Tetragonal FeZnO2 from first principles

FeZnO2 was modelled from SnGeO2 (Cmc21; itself made from SnO by substitution) by replacing Ge by Zn, then replacing Sn by Fe.

Structure relaxed by rVV10 in our DFT code. Also run on that structure: the hybrid HSE03 (our DFT code). Relaxed separately: r2SCAN+rVV10 (our DFT code).

Computing times, on virtual CPUs of a shared Intel Xeon (Granite Rapids) server
Method | k-points | One run
rVV10 (our DFT code) | 10×10×9 | 2 min on 1 CPU
r2SCAN+rVV10 (our DFT code) | 10×10×9 | 2.5 min on 1 CPU
HSE03 (our DFT code) | 6×6×5 | 2.8 min on 2 CPUs
One run is the wall time to compute the 4-atom cell from scratch, at fixed geometry with those k-points, plus any analysis of its bands, orbitals and charges, which differs between methods.

An atom moved by 1.2 Å as the cell relaxed, so its bonds may not be those that it was built with. The cell's proportions changed by 50% as it relaxed. A machine-learned potential finds that this structure, once disturbed, distorts and gains at least 192 meV per atom. The density of states is a broadened average over interpolated bands, and can be 20% or more from the value at the Fermi level itself. Bulk FeZnO2 was computed with parallel spins. At its relaxed geometry under rVV10, the lower of two antiparallel starts ends about 100 meV per magnetic atom higher, and no other order was tried. The geometry comes from the rVV10 functional, which tends to make lattice constants too large, by up to about 3%.

The crystal is tetragonal, P4mm (No. 99), with a = 3.856 Å, c = 2.967 Å. Its sites are O 2c (0, 1/2, 0.421); Zn 1a (0, 0, 0.759); Fe 1b (1/2, 1/2, 0.398).

At 0 K, rVV10 finds a vibration that is very soft or unstable. LDA in the program VASP relaxes the crystal into a higher symmetry, or very nearly so.

Property | Method and value
Formation energy (eV/atom) | rVV10 gives −1.000
Spin moment per atom (μB) | rVV10 gives 0.78, HSE03 gives 1.00, r2SCAN+rVV10 gives 0.99
Volume per atom (Å³) | rVV10 gives 11.03
Density of states at E_F (states/eV per atom) | rVV10 gives 0.56, r2SCAN+rVV10 gives 0.19

It has no band gap in rVV10, and the states at the Fermi level are mainly Fe d.

A sample of this composition has been made, with a cell that fits Fm-3m (Baranov et al., 2011).